Relaxed structures: Bi2S2Se

One point defect at a time was put into a sheet of Bi2S2Se: Bi-on-S antisite; Bi vacancy; Se vacancy. The perfect cell has 35 atoms. Its lattice was held, and the atoms relaxed.

A sheet of Bi2S2Se, relaxed in r2SCAN:
35
Lattice="-8.1562 7.0634 0 -2.039 -10.5952 0 0 0 19.8559" pbc="T T F"
S -6.117 -5.886 6.547
S -2.039 -5.886 6.547
S -8.156 -2.354 6.547
S -4.078 -2.354 6.547
S -6.117 1.177 6.547
S -2.039 1.177 6.547
S -8.156 4.709 6.547
Bi -2.039 -8.241 7.944
Bi -8.156 -4.709 7.944
Bi -4.078 -4.709 7.944
Bi -6.117 -1.177 7.944
Bi -2.039 -1.177 7.944
Bi -8.156 2.354 7.944
Bi -4.078 2.354 7.944
Se -4.078 -7.063 9.928
Se -6.117 -3.532 9.928
Se -2.039 -3.532 9.928
Se -8.156 0 9.928
Se -4.078 0 9.928
Se 0 0 9.928
Se -6.117 3.532 9.928
Bi -6.117 -5.886 11.912
Bi -2.039 -5.886 11.912
Bi -8.156 -2.354 11.912
Bi -4.078 -2.354 11.912
Bi -6.117 1.177 11.912
Bi -2.039 1.177 11.912
Bi -8.156 4.709 11.912
S -2.039 -8.241 13.309
S -8.156 -4.709 13.309
S -4.078 -4.709 13.309
S -6.117 -1.177 13.309
S -2.039 -1.177 13.309
S -8.156 2.354 13.309
S -4.078 2.354 13.309

A sheet of Bi2S2Se, relaxed in PBEsol:
35
Lattice="-8.0731 6.9915 0 -2.0183 -10.4872 0 0 0 19.8559" pbc="T T F"
S -6.055 -5.826 6.552
S -2.018 -5.826 6.552
S -8.073 -2.33 6.552
S -4.037 -2.33 6.552
S -6.055 1.165 6.552
S -2.018 1.165 6.552
S -8.073 4.661 6.552
Bi -2.018 -8.157 7.963
Bi -8.073 -4.661 7.963
Bi -4.037 -4.661 7.963
Bi -6.055 -1.165 7.963
Bi -2.018 -1.165 7.963
Bi -8.073 2.33 7.963
Bi -4.037 2.33 7.963
Se -4.037 -6.991 9.928
Se -6.055 -3.496 9.928
Se -2.018 -3.496 9.928
Se -8.073 0 9.928
Se -4.037 0 9.928
Se 0 0 9.928
Se -6.055 3.496 9.928
Bi -6.055 -5.826 11.893
Bi -2.018 -5.826 11.893
Bi -8.073 -2.33 11.893
Bi -4.037 -2.33 11.893
Bi -6.055 1.165 11.893
Bi -2.018 1.165 11.893
Bi -8.073 4.661 11.893
S -2.018 -8.157 13.304
S -8.073 -4.661 13.304
S -4.037 -4.661 13.304
S -6.055 -1.165 13.304
S -2.018 -1.165 13.304
S -8.073 2.33 13.304
S -4.037 2.33 13.304

A neutral Bi-on-S antisite in a sheet of Bi2S2Se, 35-atom cell, spin-polarized, relaxed in r2SCAN:
35
Lattice="-8.1562 7.0634 0 -2.039 -10.5952 0 0 0 19.8559" pbc="T T F"
Bi -8.156 -2.354 5.885
S -6.141 -5.916 6.568
S -2.054 -5.871 6.57
S -4.058 -2.349 6.57
S -6.08 1.172 6.568
S -2.053 1.212 6.568
S -8.162 4.689 6.57
Bi -2.045 -8.232 7.905
Bi -8.16 -4.719 7.905
Bi -6.107 -1.176 7.905
Bi -4.09 -4.69 7.997
Bi -2.016 -1.176 7.997
Bi -8.166 2.334 7.997
Bi -4.078 2.354 7.985
Se -10.184 -3.525 9.93
Se -6.129 -3.525 9.93
Se -2.039 -3.532 9.89
Se -8.156 -0.013 9.93
Se -4.127 -7.017 9.99
Se -4.013 0.019 9.99
Se -6.133 3.466 9.99
Bi -6.102 -5.889 11.916
Bi -2.019 -5.903 11.944
Bi -8.156 -2.354 11.949
Bi -4.102 -2.364 11.944
Bi -6.123 1.191 11.916
Bi -2.049 1.165 11.916
Bi -8.152 4.735 11.944
S -1.996 -8.204 13.338
S -8.21 -4.69 13.338
S -4.07 -4.729 13.328
S -6.107 -1.233 13.338
S -2.061 -1.174 13.328
S -8.142 2.371 13.328
S -4.078 2.354 13.309

A neutral Bi-on-S antisite in a sheet of Bi2S2Se, 35-atom cell, spin-polarized, relaxed in PBEsol:
35
Lattice="-8.0731 6.9915 0 -2.0183 -10.4872 0 0 0 19.8559" pbc="T T F"
Bi -8.073 -2.33 5.915
S -6.072 -5.845 6.574
S -2.032 -5.818 6.575
S -4.022 -2.323 6.575
S -6.03 1.159 6.574
S -2.025 1.189 6.574
S -8.074 4.645 6.575
Bi -2.018 -8.154 7.943
Bi -8.076 -4.662 7.943
Bi -6.053 -1.167 7.943
Bi -4.048 -4.648 8.005
Bi -2.001 -1.162 8.005
Bi -8.079 2.314 8.005
Bi -4.037 2.33 8.002
Se -10.075 -3.488 9.935
Se -6.07 -3.486 9.935
Se -2.018 -3.496 9.916
Se -8.074 -0.018 9.935
Se -4.075 -6.955 9.973
Se -3.986 0.015 9.973
Se -6.067 3.444 9.973
Bi -6.049 -5.826 11.9
Bi -2.007 -5.836 11.916
Bi -8.073 -2.33 11.927
Bi -4.051 -2.335 11.916
Bi -6.057 1.17 11.9
Bi -2.021 1.161 11.9
Bi -8.07 4.675 11.916
S -1.992 -8.131 13.329
S -8.108 -4.651 13.329
S -4.031 -4.674 13.319
S -6.045 -1.201 13.329
S -2.032 -1.164 13.319
S -8.065 2.341 13.319
S -4.037 2.33 13.307

A neutral Bi vacancy in a sheet of Bi2S2Se, 35-atom cell, relaxed in r2SCAN:
34
Lattice="-8.1562 7.0634 0 -2.039 -10.5952 0 0 0 19.8559" pbc="T T F"
S -1.96 -5.649 6.52
S -7.99 -2.542 6.52
S -2.284 1.127 6.52
S -6.077 -5.954 6.578
S -4.078 -2.354 6.616
S -6.196 1.176 6.578
S -8.118 4.778 6.578
Bi -8.117 -4.669 7.928
Bi -3.941 -4.746 7.926
Bi -6.218 -1.277 7.926
Bi -2.075 -1.04 7.926
Bi -4.063 2.301 7.928
Bi -8.21 2.368 7.928
Se -6.118 -3.503 9.948
Se -2.063 -3.547 9.948
Se -4.053 -0.013 9.948
Se -4.102 -7.075 9.979
Se -10.173 -3.546 9.979
Se -8.154 0.026 9.979
Se -6.117 3.532 10.066
Bi -6.04 -5.947 11.845
Bi -6.209 1.141 11.845
Bi -8.142 4.806 11.845
Bi -2.017 -5.88 11.883
Bi -8.162 -2.377 11.883
Bi -4.078 -2.354 11.943
Bi -2.056 1.193 11.883
S -2.039 -8.241 13.282
S -8.214 -4.694 13.29
S -4.027 -4.682 13.323
S -6.119 -1.235 13.323
S -2.088 -1.146 13.323
S -8.14 2.297 13.29
S -4.036 2.397 13.29

A neutral Bi vacancy in a sheet of Bi2S2Se, 35-atom cell, relaxed in PBEsol:
34
Lattice="-8.0731 6.9915 0 -2.0183 -10.4872 0 0 0 19.8559" pbc="T T F"
S -1.981 -5.599 6.528
S -7.895 -2.477 6.528
S -2.234 1.084 6.528
S -6.011 -5.885 6.604
S -4.037 -2.33 6.645
S -6.128 1.157 6.604
S -8.044 4.728 6.604
Bi -3.933 -4.708 7.96
Bi -8.042 -4.595 7.966
Bi -6.147 -1.232 7.96
Bi -2.03 -1.052 7.96
Bi -8.145 2.324 7.966
Bi -3.995 2.271 7.966
Se -4 -7.034 9.951
Se -6.042 -3.47 9.968
Se -2.047 -3.498 9.968
Se -10.073 -3.443 9.951
Se -8.128 -0.01 9.951
Se -4.02 -0.024 9.968
Se -6.055 3.496 10
Bi -5.985 -5.89 11.794
Bi -6.145 1.136 11.794
Bi -8.053 4.753 11.794
Bi -2.01 -5.821 11.885
Bi -8.073 -2.341 11.885
Bi -4.037 -2.33 11.941
Bi -2.027 1.17 11.885
S -2.018 -8.157 13.302
S -8.071 -4.693 13.254
S -4.037 -4.668 13.316
S -6.061 -1.161 13.316
S -2.012 -1.162 13.316
S -8.046 2.349 13.254
S -4.066 2.345 13.254

A neutral Se vacancy in a sheet of Bi2S2Se, 35-atom cell, relaxed in r2SCAN:
34
Lattice="-8.1562 7.0634 0 -2.039 -10.5952 0 0 0 19.8559" pbc="T T F"
S -8.187 -2.377 6.547
S -2.005 1.162 6.547
S -8.16 4.746 6.547
S -2.041 -5.989 6.633
S -6.205 -5.834 6.633
S -3.988 -2.304 6.633
S -6.117 1.177 6.567
Bi -2.03 -8.358 7.97
Bi -8.262 -4.658 7.97
Bi -4.078 -4.709 8.014
Bi -6.071 -1.167 7.971
Bi -1.942 -1.111 7.97
Bi -8.17 2.309 7.971
Bi -4.11 2.389 7.971
Se -4.097 -7.041 9.939
Se -2.049 -3.559 9.939
Se -6.088 -3.526 9.939
Se -8.146 0.028 9.916
Se -4.107 -0.005 9.916
Se -6.098 3.509 9.916
Bi -6.117 1.177 11.842
Bi -6.085 -5.921 11.885
Bi -2.025 -5.841 11.885
Bi -8.253 -2.421 11.886
Bi -4.124 -2.365 11.885
Bi -1.933 1.126 11.886
Bi -8.165 4.826 11.886
S -6.207 -1.227 13.223
S -3.99 2.302 13.223
S -8.155 2.457 13.223
S -2.035 -8.278 13.309
S -8.191 -4.694 13.309
S -4.078 -4.709 13.289
S -2.009 -1.155 13.309

A neutral Se vacancy in a sheet of Bi2S2Se, 35-atom cell, relaxed in PBEsol:
34
Lattice="-8.0731 6.9915 0 -2.0183 -10.4872 0 0 0 19.8559" pbc="T T F"
S -2.023 -5.929 6.641
S -6.141 -5.771 6.641
S -8.092 -2.345 6.563
S -3.945 -2.283 6.641
S -6.055 1.165 6.566
S -1.997 1.156 6.563
S -8.076 4.684 6.563
Bi -2.014 -8.263 8.015
Bi -4.037 -4.661 8.017
Bi -8.168 -4.612 8.015
Bi -6.027 -1.159 7.982
Bi -1.928 -1.108 8.015
Bi -8.082 2.303 7.982
Bi -4.056 2.352 7.982
Se -4.045 -6.981 9.934
Se -6.041 -3.494 9.934
Se -2.023 -3.509 9.934
Se -8.068 0.013 9.922
Se -4.05 -0.002 9.922
Se -6.046 3.485 9.922
Bi -8.163 -2.388 11.841
Bi -1.924 1.116 11.841
Bi -6.055 1.165 11.839
Bi -8.078 4.768 11.841
Bi -6.036 -5.848 11.874
Bi -2.009 -5.799 11.874
Bi -4.065 -2.336 11.874
S -6.146 -1.213 13.215
S -3.95 2.275 13.215
S -8.069 2.433 13.215
S -2.015 -8.18 13.293
S -8.095 -4.652 13.293
S -4.037 -4.661 13.29
S -2 -1.151 13.293
